Relaxed structures: Li2TlMnBr6

Films of Li2TlMnBr6 with (100) faces were cut to different thicknesses. Each has the bulk's composition, and bare surfaces. Indices refer to the conventional cell of the ordered crystal (P-1). The in-plane lattice was held at the bulk's, and all atoms relaxed.

Li2TlMnBr6 (P-1), spin-polarized, relaxed in PBEsol:
{"group": "P-1", "cell": {"a": 6.499, "b": 6.534, "c": 8.315, "alpha": 90.04, "beta": 112.08, "gamma": 117.73}, "sites": [["Br", "2i", 0.1287, 0.2516, 0.6888], ["Br", "2i", 0.188, 0.441, 0.3095], ["Br", "2i", 0.451, 0.8842, 0.7035], ["Li", "2i", 0.3491, 0.1625, 0.5064], ["Mn", "1g", 0, 0.5, 0.5], ["Tl", "1a", 0, 0, 0]]}

The (100) surface of Li2TlMnBr6 (P-1), 5.2 Å film, spin-polarized, relaxed in r2SCAN:
10
Lattice="6.6345 0.0273 0 0.0102 8.4577 0 0 0 17.6941" pbc="T T F"
Br 5.739 1.302 6.743
Li 3.558 2.403 7.447
Br 1.532 3.852 7.582
Br 2.21 0.317 8.119
Mn 0.246 1.753 8.847
Tl 3.568 5.995 8.847
Br 4.916 3.216 9.575
Br 5.604 8.139 10.112
Li 3.568 1.13 10.247
Br 1.387 2.231 10.951

The (100) surface of Li2TlMnBr6 (P-1), 5.2 Å film, spin-polarized, relaxed in PBEsol:
10
Lattice="6.5334 0.005 0 -0.0177 8.3118 0 0 0 17.6941" pbc="T T F"
Br 5.662 1.271 6.762
Li 3.509 2.361 7.488
Br 1.462 3.775 7.646
Br 2.187 0.28 8.105
Mn 0.236 1.722 8.847
Tl 3.494 5.88 8.847
Br 4.819 3.169 9.589
Br 5.526 7.986 10.048
Li 3.497 1.088 10.207
Br 1.343 2.178 10.932

The (100) surface of Li2TlMnBr6 (P-1), 10.4 Å film, spin-polarized, relaxed in r2SCAN:
20
Lattice="6.6345 0.0273 0 0.0102 8.4577 0 0 0 22.9007" pbc="T T F"
Br 5.481 0.354 6.287
Li 3.537 1.622 7.112
Br 1.255 2.946 7.101
Br 2.185 8.27 8.23
Mn 0.087 1.15 8.322
Br 4.877 2.776 9.037
Tl 2.429 5.066 9.347
Br 5.815 7.96 9.888
Li 3.579 0.819 10.676
Br 1.512 2.41 10.975
Br 2.547 7.092 11.926
Li 0.47 0.224 12.225
Br 4.879 1.568 13.013
Tl 1.63 4.436 13.553
Br 5.817 6.753 13.864
Mn 3.972 8.352 14.578
Br 1.874 1.231 14.671
Br 2.804 6.556 15.799
Li 0.522 7.879 15.789
Br 5.202 0.717 16.614

The (100) surface of Li2TlMnBr6 (P-1), 10.4 Å film, spin-polarized, relaxed in PBEsol:
20
Lattice="6.5334 0.005 0 -0.0177 8.3118 0 0 0 22.9007" pbc="T T F"
Br 5.451 0.328 6.389
Li 3.519 1.61 7.2
Br 1.261 2.912 7.187
Br 2.165 8.13 8.334
Mn 0.119 1.142 8.403
Br 4.833 2.734 9.104
Tl 2.48 4.961 9.388
Br 5.718 7.805 9.925
Li 3.521 0.796 10.655
Br 1.481 2.397 10.97
Br 2.485 6.927 11.93
Li 0.462 0.216 12.245
Br 4.782 1.524 12.975
Tl 1.486 4.363 13.513
Br 5.666 6.595 13.796
Mn 3.847 8.182 14.497
Br 1.801 1.194 14.566
Br 2.706 6.412 15.714
Li 0.447 7.714 15.7
Br 5.066 0.69 16.511

The (100) surface of Li2TlMnBr6 (P-1), 15.6 Å film, spin-polarized, relaxed in r2SCAN:
30
Lattice="6.6345 0.0273 0 0.0102 8.4577 0 0 0 28.1072" pbc="T T F"
Br 5.335 0.36 6.097
Li 3.395 1.593 6.991
Br 1.117 2.91 7.003
Mn 6.574 1.105 8.145
Br 2.057 8.236 8.114
Br 4.741 2.713 8.937
Tl 2.209 4.901 9.386
Br 5.667 7.869 9.666
Li 3.431 0.806 10.514
Br 1.362 2.329 11.043
Br 2.493 7.111 11.744
Li 0.299 0.047 11.959
Br 4.742 1.333 12.926
Br 5.777 6.469 13.303
Tl 0.491 3.506 14.054
Mn 3.814 7.748 14.054
Br 1.84 0.57 14.804
Br 2.875 5.705 15.181
Li 0.684 6.964 16.149
Br 5.135 8.386 16.363
Br 6.255 4.71 17.064
Li 4.185 6.233 17.593
Br 1.96 7.628 18.441
Tl 5.408 2.138 18.721
Br 2.876 4.326 19.17
Mn 1.043 5.934 19.963
Br 5.57 7.261 19.993
Br 6.5 4.129 21.104
Li 4.222 5.446 21.116
Br 2.282 6.679 22.01

The (100) surface of Li2TlMnBr6 (P-1), 15.6 Å film, spin-polarized, relaxed in PBEsol:
30
Lattice="6.5334 0.005 0 -0.0177 8.3118 0 0 0 28.1072" pbc="T T F"
Br 5.307 0.312 6.252
Li 3.381 1.564 7.126
Br 1.129 2.868 7.145
Mn 6.507 1.061 8.277
Br 2.031 8.076 8.251
Br 4.713 2.658 9.048
Tl 2.292 4.785 9.459
Br 5.578 7.71 9.774
Li 3.392 0.763 10.547
Br 1.362 2.31 11.101
Br 2.459 6.94 11.786
Li 0.338 0.058 12.058
Br 4.672 1.297 12.948
Br 5.688 6.337 13.36
Tl 0.472 3.444 14.054
Mn 3.73 7.602 14.054
Br 1.79 0.555 14.747
Br 2.806 5.595 15.16
Li 0.606 6.83 16.049
Br 5.002 8.265 16.321
Br 6.116 4.582 17.006
Li 4.086 6.13 17.561
Br 1.882 7.495 18.333
Tl 5.186 2.107 18.648
Br 2.765 4.235 19.059
Mn 0.971 5.831 19.83
Br 5.429 7.128 19.856
Br 6.349 4.024 20.962
Li 4.097 5.329 20.981
Br 2.171 6.58 21.855

The (100) surface of Li2TlMnBr6 (P-1), 20.8 Å film, spin-polarized, relaxed in r2SCAN:
40
Lattice="6.6345 0.0273 0 0.0102 8.4577 0 0 0 33.3138" pbc="T T F"
Br 5.789 1.765 6.668
Li 3.611 2.617 7.686
Br 1.41 4.053 7.894
Br 2.391 0.529 8.051
Tl 3.692 6.172 8.712
Mn 0.265 2.009 8.807
Br 5.911 8.302 9.698
Br 4.775 3.328 9.817
Li 3.586 0.975 10.494
Br 1.35 2.324 11.052
Br 2.614 7.118 11.546
Li 0.433 8.444 12.028
Br 4.69 1.334 13.014
Br 5.807 6.483 13.292
Tl 0.354 3.512 14.04
Mn 3.762 7.716 13.967
Br 1.718 0.506 14.644
Br 2.826 5.652 14.986
Li 0.498 6.945 15.912
Br 4.97 8.33 16.406
Br 6.215 4.705 16.908
Li 4.052 6.062 17.402
Br 1.725 7.355 18.327
Br 2.823 4.043 18.67
Tl 4.186 1.038 19.274
Mn 0.788 5.291 19.347
Br 5.378 6.551 20.022
Br 6.485 3.243 20.299
Li 4.117 4.563 21.286
Br 1.936 5.889 21.768
Br 3.191 2.225 22.261
Li 0.954 3.575 22.82
Br 6.399 1.248 23.496
Br 5.274 4.733 23.616
Mn 4.275 2.541 24.507
Tl 0.858 6.836 24.602
Br 2.149 4.021 25.263
Br 3.13 0.496 25.419
Li 0.929 1.933 25.627
Br 5.385 2.812 26.645

The (100) surface of Li2TlMnBr6 (P-1), 20.8 Å film, spin-polarized, relaxed in PBEsol:
40
Lattice="6.5334 0.005 0 -0.0177 8.3118 0 0 0 33.3138" pbc="T T F"
Br 5.886 1.472 6.76
Li 3.736 2.422 7.685
Br 1.577 3.826 7.886
Br 2.463 0.379 8.178
Mn 0.431 1.836 8.869
Tl 3.626 5.948 9.02
Br 4.936 3.182 9.752
Br 5.924 8.051 9.832
Li 3.691 0.899 10.645
Br 1.483 2.268 11.063
Br 2.632 6.984 11.694
Li 0.483 0.033 12.228
Br 4.743 1.347 13.066
Br 5.775 6.328 13.395
Tl 0.467 3.472 14.09
Mn 3.76 7.602 14.071
Br 1.733 0.552 14.667
Br 2.779 5.544 15.054
Li 0.495 6.811 15.87
Br 4.887 8.209 16.42
Br 6.085 4.564 16.894
Li 3.943 5.956 17.444
Br 1.659 7.224 18.259
Br 2.723 3.904 18.646
Tl 3.989 0.984 19.224
Mn 0.679 5.166 19.242
Br 5.197 6.445 19.919
Br 6.247 3.114 20.248
Li 3.973 4.423 21.085
Br 1.806 5.784 21.619
Br 2.974 2.188 22.25
Li 0.765 3.558 22.669
Br 5.048 4.722 23.481
Br 6.054 1.279 23.561
Tl 0.812 6.82 24.293
Mn 4.025 2.62 24.445
Br 1.993 4.077 25.135
Br 2.879 0.63 25.428
Li 0.72 2.034 25.629
Br 5.104 2.989 26.554
